Crystal record: Ta2NbMoP4 (Imm2)

The starting structure is that of MoP (P-6m2), with 1/2 of the Mo replaced by Ta and 1/4 of the Mo replaced by Nb in one ordered arrangement.

VASP relaxed the cell in r2SCAN, with PBE PAW potentials (P, Nb_sv, Mo_sv, Ta_pv), a 520 eV cutoff, Gaussian smearing of 0.1 eV. A copy was also relaxed with PBEsol (VASP) and the machine-learned potential MACE-MPA-0.

Computing times, on virtual CPUs of a shared Intel Xeon server
Method | k-points | One run
r2SCAN (VASP) | 11×11×11 | not given
r2SCAN (GPAW) | 11×11×11 | 12 min on 8 CPUs
PBEsol (VASP) | 11×11×11 | not given
MS2 (VASP) | 11×11×11 | not given
MACE-MPA-0 | n/a | under 1 s on 1 CPU
One run is the wall time to compute the 8-atom cell from scratch, at fixed geometry with those k-points, plus any analysis of its bands, orbitals and charges, which differs between methods.

The formation energy's elemental references include orthorhombic P. The density of states is a broadened average over interpolated bands, and can be 20% or more from the value at the Fermi level itself.

The crystal is orthorhombic (Imm2). Its primitive cell in extended XYZ format, in Å:
8
Lattice="-3.3053 0 0 0 0 -5.7202 1.6527 -6.5534 -2.8601" pbc="T T T"
P -1.653 -1.623 -0.968
P 0 -1.61 -3.797
P -1.653 -4.943 -6.657
P 0 -4.93 -3.829
Nb 0 0 -5.717
Mo -1.653 0 -2.864
Ta 0 -3.267 -5.721
Ta -1.653 -3.286 -2.861

Formation energy (eV/atom): r2SCAN gives −0.942, PBEsol gives −0.962, MACE-MPA-0 gives −0.804
Volume per atom (Å³): r2SCAN gives 15.49, PBEsol gives 15.15, MACE-MPA-0 gives 15.12
Bulk modulus (GPa): MACE-MPA-0 gives 194
Density of states at E_F (states/eV per atom): r2SCAN gives 0.31, PBEsol gives 0.32

It has no band gap in r2SCAN, and the states at the Fermi level are mainly Ta d and Mo d.

At 0 K, MACE-MPA-0 finds no imaginary vibration in a supercell of 64 atoms.